Relaxed structures: WB2

In WB2, every W atom was replaced by V, Nb or Ta. Each began in the structure of WB2, and the atoms and the lattice relaxed within its symmetry.

WB2 (R-3m), relaxed in LDA (ABINIT):
{"group": "R-3m", "cell": {"a": 2.895, "c": 11.476}, "sites": [["B", "6c", 0, 0, 0.1947], ["W", "3a", 0, 0, 0]]}

WB2 (R-3m), relaxed in r2SCAN-L (VASP):
{"group": "R-3m", "cell": {"a": 2.933, "c": 11.596}, "sites": [["B", "6c", 0, 0, 0.1942], ["W", "3a", 0, 0, 0]]}

VB2 (R-3m), relaxed in r2SCAN (VASP):
{"group": "R-3m", "cell": {"a": 2.869, "c": 11.139}, "sites": [["B", "6c", 0, 0, 0.1956], ["V", "3a", 0, 0, 0]]}

VB2 (R-3m), relaxed in PBEsol (VASP):
{"group": "R-3m", "cell": {"a": 2.846, "c": 11.135}, "sites": [["B", "6c", 0, 0, 0.1962], ["V", "3a", 0, 0, 0]]}

VB2 (R-3m), relaxed in LDA (ABINIT):
{"group": "R-3m", "cell": {"a": 2.824, "c": 11.053}, "sites": [["B", "6c", 0, 0, 0.1961], ["V", "3a", 0, 0, 0]]}

VB2 (R-3m), relaxed in r2SCAN-L (VASP):
{"group": "R-3m", "cell": {"a": 2.87, "c": 11.152}, "sites": [["B", "6c", 0, 0, 0.1954], ["V", "3a", 0, 0, 0]]}

VB2 (R-3m), relaxed in r2SCAN+rVV10 (VASP):
{"group": "R-3m", "cell": {"a": 2.864, "c": 11.133}, "sites": [["B", "6c", 0, 0, 0.1957], ["V", "3a", 0, 0, 0]]}

NbB2 (R-3m), relaxed in r2SCAN (VASP):
{"group": "R-3m", "cell": {"a": 3.014, "c": 12.085}, "sites": [["B", "6c", 0, 0, 0.1914], ["Nb", "3a", 0, 0, 0]]}

NbB2 (R-3m), relaxed in PBEsol (VASP):
{"group": "R-3m", "cell": {"a": 2.989, "c": 12.046}, "sites": [["B", "6c", 0, 0, 0.1919], ["Nb", "3a", 0, 0, 0]]}

NbB2 (R-3m), relaxed in LDA (ABINIT):
{"group": "R-3m", "cell": {"a": 2.969, "c": 11.991}, "sites": [["B", "6c", 0, 0, 0.1914], ["Nb", "3a", 0, 0, 0]]}

NbB2 (R-3m), relaxed in r2SCAN-L (VASP):
{"group": "R-3m", "cell": {"a": 3.012, "c": 12.1}, "sites": [["B", "6c", 0, 0, 0.1913], ["Nb", "3a", 0, 0, 0]]}

NbB2 (R-3m), relaxed in r2SCAN+rVV10 (VASP):
{"group": "R-3m", "cell": {"a": 3.01, "c": 12.079}, "sites": [["B", "6c", 0, 0, 0.1916], ["Nb", "3a", 0, 0, 0]]}

TaB2 (R-3m), relaxed in r2SCAN (VASP):
{"group": "R-3m", "cell": {"a": 3.012, "c": 11.989}, "sites": [["B", "6c", 0, 0, 0.1924], ["Ta", "3a", 0, 0, 0]]}

TaB2 (R-3m), relaxed in PBEsol (VASP):
{"group": "R-3m", "cell": {"a": 2.991, "c": 11.98}, "sites": [["B", "6c", 0, 0, 0.1928], ["Ta", "3a", 0, 0, 0]]}

TaB2 (R-3m), relaxed in LDA (ABINIT):
{"group": "R-3m", "cell": {"a": 2.966, "c": 11.889}, "sites": [["B", "6c", 0, 0, 0.1926], ["Ta", "3a", 0, 0, 0]]}

TaB2 (R-3m), relaxed in r2SCAN-L (VASP):
{"group": "R-3m", "cell": {"a": 3.011, "c": 12.009}, "sites": [["B", "6c", 0, 0, 0.1922], ["Ta", "3a", 0, 0, 0]]}

TaB2 (R-3m), relaxed in r2SCAN+rVV10 (VASP):
{"group": "R-3m", "cell": {"a": 3.008, "c": 11.985}, "sites": [["B", "6c", 0, 0, 0.1924], ["Ta", "3a", 0, 0, 0]]}

TaB2 (R-3m), relaxed in HSE06 (VASP):
{"group": "R-3m", "cell": {"a": 3.002, "c": 11.952}, "sites": [["B", "6c", 0, 0, 0.1925], ["Ta", "3a", 0, 0, 0]]}

VB2 (R-3m), held on the lattice of WB2, relaxed in r2SCAN (VASP):
{"group": "R-3m", "cell": {"a": 2.931, "c": 11.559}, "sites": [["B", "6c", 0, 0, 0.1943], ["V", "3a", 0, 0, 0]]}

VB2 (R-3m), held on the lattice of WB2, relaxed in PBEsol (VASP):
{"group": "R-3m", "cell": {"a": 2.917, "c": 11.547}, "sites": [["B", "6c", 0, 0, 0.1951], ["V", "3a", 0, 0, 0]]}

VB2 (R-3m), held on the lattice of WB2, relaxed in LDA (ABINIT):
{"group": "R-3m", "cell": {"a": 2.895, "c": 11.476}, "sites": [["B", "6c", 0, 0, 0.1949], ["V", "3a", 0, 0, 0]]}

VB2 (R-3m), held on the lattice of WB2, relaxed in r2SCAN-L (VASP):
{"group": "R-3m", "cell": {"a": 2.933, "c": 11.596}, "sites": [["B", "6c", 0, 0, 0.1941], ["V", "3a", 0, 0, 0]]}

VB2 (R-3m), held on the lattice of WB2, relaxed in r2SCAN+rVV10 (VASP):
{"group": "R-3m", "cell": {"a": 2.928, "c": 11.553}, "sites": [["B", "6c", 0, 0, 0.1945], ["V", "3a", 0, 0, 0]]}
